Relaxed structures: Cu2CdSnTe4

Hydrostatic pressure was applied to Cu2CdSnTe4. The atoms and the lattice relaxed at each pressure.

Cu2CdSnTe4 (I-42m), at 0.5 GPa, relaxed in PBEsol (VASP):
{"group": "I-42m", "cell": {"a": 6.181, "c": 12.239}, "sites": [["Cd", "2a", 0, 0, 0], ["Cu", "4d", 0, 0.5, 0.25], ["Sn", "2b", 0, 0, 0.5], ["Te", "8i", 0.2494, 0.2494, 0.3568]]}

Cu2CdSnTe4 (I-42m), at 1 GPa, relaxed in PBEsol (VASP):
{"group": "I-42m", "cell": {"a": 6.162, "c": 12.202}, "sites": [["Cd", "2a", 0, 0, 0], ["Cu", "4d", 0, 0.5, 0.25], ["Sn", "2b", 0, 0, 0.5], ["Te", "8i", 0.2495, 0.2495, 0.3567]]}

Cu2CdSnTe4 (I-42m), at 1.5 GPa, relaxed in PBEsol (VASP):
{"group": "I-42m", "cell": {"a": 6.143, "c": 12.168}, "sites": [["Cd", "2a", 0, 0, 0], ["Cu", "4d", 0, 0.5, 0.25], ["Sn", "2b", 0, 0, 0.5], ["Te", "8i", 0.2496, 0.2496, 0.3567]]}
